Relaxed structures: SnGeSi4

In SnGeSi4, every Si atom was replaced by C or Pb. Each began in the structure of SnGeSi4, and the atoms and the lattice relaxed within its symmetry.

SnGeSi4 (P3m1), relaxed in PBEsol (our DFT code):
{"group": "P3m1", "cell": {"a": 3.989, "c": 19.676}, "sites": [["Ge", "1b", "1/3", "2/3", 0.289], ["Ge", "1b", "1/3", "2/3", 0.4131], ["Si", "1a", 0, 0, 0.2498], ["Si", "1a", 0, 0, 0.6362], ["Si", "1a", 0, 0, 0.7559], ["Si", "1b", "1/3", "2/3", 0.7921], ["Si", "1b", "1/3", "2/3", 0.9118], ["Si", "1c", "2/3", "1/3", 0.0672], ["Si", "1c", "2/3", "1/3", 0.6], ["Si", "1c", "2/3", "1/3", 0.9482], ["Sn", "1a", 0, 0, 0.1183], ["Sn", "1c", "2/3", "1/3", 0.4684]]}

SnGeSi4 (P3m1), relaxed in LDA (GPAW):
{"group": "P3m1", "cell": {"a": 3.963, "c": 19.536}, "sites": [["Ge", "1b", "1/3", "2/3", 0.2893], ["Ge", "1b", "1/3", "2/3", 0.4133], ["Si", "1a", 0, 0, 0.2498], ["Si", "1a", 0, 0, 0.6357], ["Si", "1a", 0, 0, 0.7557], ["Si", "1b", "1/3", "2/3", 0.792], ["Si", "1b", "1/3", "2/3", 0.912], ["Si", "1c", "2/3", "1/3", 0.0677], ["Si", "1c", "2/3", "1/3", 0.5994], ["Si", "1c", "2/3", "1/3", 0.9485], ["Sn", "1a", 0, 0, 0.1186], ["Sn", "1c", "2/3", "1/3", 0.4679]]}

SnGeSi4 (P3m1), relaxed in vdW-DF3-opt2 (Quantum ESPRESSO):
{"group": "P3m1", "cell": {"a": 4.009, "c": 19.766}, "sites": [["Ge", "1b", "1/3", "2/3", 0.2895], ["Ge", "1b", "1/3", "2/3", 0.4131], ["Si", "1a", 0, 0, 0.2504], ["Si", "1a", 0, 0, 0.6356], ["Si", "1a", 0, 0, 0.7555], ["Si", "1b", "1/3", "2/3", 0.7922], ["Si", "1b", "1/3", "2/3", 0.9121], ["Si", "1c", "2/3", "1/3", 0.068], ["Si", "1c", "2/3", "1/3", 0.5989], ["Si", "1c", "2/3", "1/3", 0.9489], ["Sn", "1a", 0, 0, 0.1188], ["Sn", "1c", "2/3", "1/3", 0.4671]]}

SnGeSi4 (P3m1), relaxed in rMS-RPBEl (VASP):
{"group": "P3m1", "cell": {"a": 4.012, "c": 19.822}, "sites": [["Ge", "1b", "1/3", "2/3", 0.2896], ["Ge", "1b", "1/3", "2/3", 0.4138], ["Si", "1a", 0, 0, 0.2502], ["Si", "1a", 0, 0, 0.6358], ["Si", "1a", 0, 0, 0.7553], ["Si", "1b", "1/3", "2/3", 0.7922], ["Si", "1b", "1/3", "2/3", 0.9117], ["Si", "1c", "2/3", "1/3", 0.0674], ["Si", "1c", "2/3", "1/3", 0.5993], ["Si", "1c", "2/3", "1/3", 0.9487], ["Sn", "1a", 0, 0, 0.1184], ["Sn", "1c", "2/3", "1/3", 0.4677]]}

SnGeC4 (P3m1), unstable to distortion according to a learned potential, relaxed in PBEsol (our DFT code):
{"group": "P3m1", "cell": {"a": 2.777, "c": 19.453}, "sites": [["C", "1a", 0, 0, 0.2052], ["C", "1a", 0, 0, 0.7015], ["C", "1a", 0, 0, 0.7807], ["C", "1b", "1/3", "2/3", 0.8069], ["C", "1b", "1/3", "2/3", 0.8851], ["C", "1c", "2/3", "1/3", 0.6777], ["C", "1c", "2/3", "1/3", 0.9129], ["C", "1c", "2/3", "1/3", 0.988], ["Ge", "1b", "1/3", "2/3", 0.2568], ["Ge", "1b", "1/3", "2/3", 0.389], ["Sn", "1a", 0, 0, 0.0867], ["Sn", "1c", "2/3", "1/3", 0.5595]]}

SnGeC4 (P3m1), unstable to distortion according to a learned potential, relaxed in r2SCAN (our DFT code):
{"group": "P3m1", "cell": {"a": 2.799, "c": 19.612}, "sites": [["C", "1a", 0, 0, 0.2049], ["C", "1a", 0, 0, 0.7034], ["C", "1a", 0, 0, 0.7817], ["C", "1b", "1/3", "2/3", 0.8081], ["C", "1b", "1/3", "2/3", 0.8855], ["C", "1c", "2/3", "1/3", 0.679], ["C", "1c", "2/3", "1/3", 0.9135], ["C", "1c", "2/3", "1/3", 0.9877], ["Ge", "1b", "1/3", "2/3", 0.2528], ["Ge", "1b", "1/3", "2/3", 0.3833], ["Sn", "1a", 0, 0, 0.0882], ["Sn", "1c", "2/3", "1/3", 0.5618]]}

SnGeC4 (P3m1), unstable to distortion according to a learned potential, relaxed in HSE06 (our DFT code):
{"group": "P3m1", "cell": {"a": 2.786, "c": 19.435}, "sites": [["C", "1a", 0, 0, 0.2061], ["C", "1a", 0, 0, 0.702], ["C", "1a", 0, 0, 0.7809], ["C", "1b", "1/3", "2/3", 0.8071], ["C", "1b", "1/3", "2/3", 0.8852], ["C", "1c", "2/3", "1/3", 0.6778], ["C", "1c", "2/3", "1/3", 0.9128], ["C", "1c", "2/3", "1/3", 0.9879], ["Ge", "1b", "1/3", "2/3", 0.2543], ["Ge", "1b", "1/3", "2/3", 0.3857], ["Sn", "1a", 0, 0, 0.0901], ["Sn", "1c", "2/3", "1/3", 0.5601]]}

SnGeC4 (P3m1), unstable to distortion according to a learned potential, relaxed in LDA (CP2K):
{"group": "P3m1", "cell": {"a": 2.755, "c": 19.214}, "sites": [["C", "1a", 0, 0, 0.2073], ["C", "1a", 0, 0, 0.7004], ["C", "1a", 0, 0, 0.7802], ["C", "1b", "1/3", "2/3", 0.8066], ["C", "1b", "1/3", "2/3", 0.8854], ["C", "1c", "2/3", "1/3", 0.6763], ["C", "1c", "2/3", "1/3", 0.9134], ["C", "1c", "2/3", "1/3", 0.9889], ["Ge", "1b", "1/3", "2/3", 0.2557], ["Ge", "1b", "1/3", "2/3", 0.3879], ["Sn", "1a", 0, 0, 0.0896], ["Sn", "1c", "2/3", "1/3", 0.5584]]}

SnGePb4 (P3m1), unstable to distortion according to a learned potential, relaxed in PBEsol (our DFT code):
{"group": "P3m1", "cell": {"a": 4.689, "c": 23.226}, "sites": [["Ge", "1b", "1/3", "2/3", 0.3005], ["Ge", "1b", "1/3", "2/3", 0.4071], ["Pb", "1a", 0, 0, 0.2665], ["Pb", "1a", 0, 0, 0.6142], ["Pb", "1a", 0, 0, 0.7417], ["Pb", "1b", "1/3", "2/3", 0.7917], ["Pb", "1b", "1/3", "2/3", 0.9193], ["Pb", "1c", "2/3", "1/3", 0.0974], ["Pb", "1c", "2/3", "1/3", 0.5639], ["Pb", "1c", "2/3", "1/3", 0.9692], ["Sn", "1a", 0, 0, 0.1405], ["Sn", "1c", "2/3", "1/3", 0.4381]]}

SnGePb4 (P3m1), unstable to distortion according to a learned potential, relaxed in LDA (GPAW):
{"group": "P3m1", "cell": {"a": 4.624, "c": 22.862}, "sites": [["Ge", "1b", "1/3", "2/3", 0.3001], ["Ge", "1b", "1/3", "2/3", 0.4076], ["Pb", "1a", 0, 0, 0.2662], ["Pb", "1a", 0, 0, 0.6144], ["Pb", "1a", 0, 0, 0.7419], ["Pb", "1b", "1/3", "2/3", 0.7915], ["Pb", "1b", "1/3", "2/3", 0.9191], ["Pb", "1c", "2/3", "1/3", 0.097], ["Pb", "1c", "2/3", "1/3", 0.5645], ["Pb", "1c", "2/3", "1/3", 0.9687], ["Sn", "1a", 0, 0, 0.1402], ["Sn", "1c", "2/3", "1/3", 0.4387]]}

SnGePb4 (P3m1), unstable to distortion according to a learned potential, relaxed in vdW-DF3-opt2 (Quantum ESPRESSO):
{"group": "P3m1", "cell": {"a": 4.711, "c": 23.342}, "sites": [["Ge", "1b", "1/3", "2/3", 0.3007], ["Ge", "1b", "1/3", "2/3", 0.4069], ["Pb", "1a", 0, 0, 0.2665], ["Pb", "1a", 0, 0, 0.6142], ["Pb", "1a", 0, 0, 0.7417], ["Pb", "1b", "1/3", "2/3", 0.7917], ["Pb", "1b", "1/3", "2/3", 0.9193], ["Pb", "1c", "2/3", "1/3", 0.0973], ["Pb", "1c", "2/3", "1/3", 0.5639], ["Pb", "1c", "2/3", "1/3", 0.9691], ["Sn", "1a", 0, 0, 0.1406], ["Sn", "1c", "2/3", "1/3", 0.4382]]}

SnGePb4 (P3m1), unstable to distortion according to a learned potential, relaxed in r2SCAN (our DFT code):
{"group": "P3m1", "cell": {"a": 4.711, "c": 23.367}, "sites": [["Ge", "1b", "1/3", "2/3", 0.3006], ["Ge", "1b", "1/3", "2/3", 0.4067], ["Pb", "1a", 0, 0, 0.2659], ["Pb", "1a", 0, 0, 0.6143], ["Pb", "1a", 0, 0, 0.7418], ["Pb", "1b", "1/3", "2/3", 0.7918], ["Pb", "1b", "1/3", "2/3", 0.9193], ["Pb", "1c", "2/3", "1/3", 0.0972], ["Pb", "1c", "2/3", "1/3", 0.5645], ["Pb", "1c", "2/3", "1/3", 0.9689], ["Sn", "1a", 0, 0, 0.14], ["Sn", "1c", "2/3", "1/3", 0.4389]]}

SnGePb4 (P3m1), unstable to distortion according to a learned potential, relaxed in HSE06 (our DFT code):
{"group": "P3m1", "cell": {"a": 4.702, "c": 23.333}, "sites": [["Ge", "1b", "1/3", "2/3", 0.3004], ["Ge", "1b", "1/3", "2/3", 0.407], ["Pb", "1a", 0, 0, 0.2655], ["Pb", "1a", 0, 0, 0.6146], ["Pb", "1a", 0, 0, 0.7418], ["Pb", "1b", "1/3", "2/3", 0.7919], ["Pb", "1b", "1/3", "2/3", 0.9192], ["Pb", "1c", "2/3", "1/3", 0.0969], ["Pb", "1c", "2/3", "1/3", 0.5649], ["Pb", "1c", "2/3", "1/3", 0.9688], ["Sn", "1a", 0, 0, 0.1397], ["Sn", "1c", "2/3", "1/3", 0.4393]]}
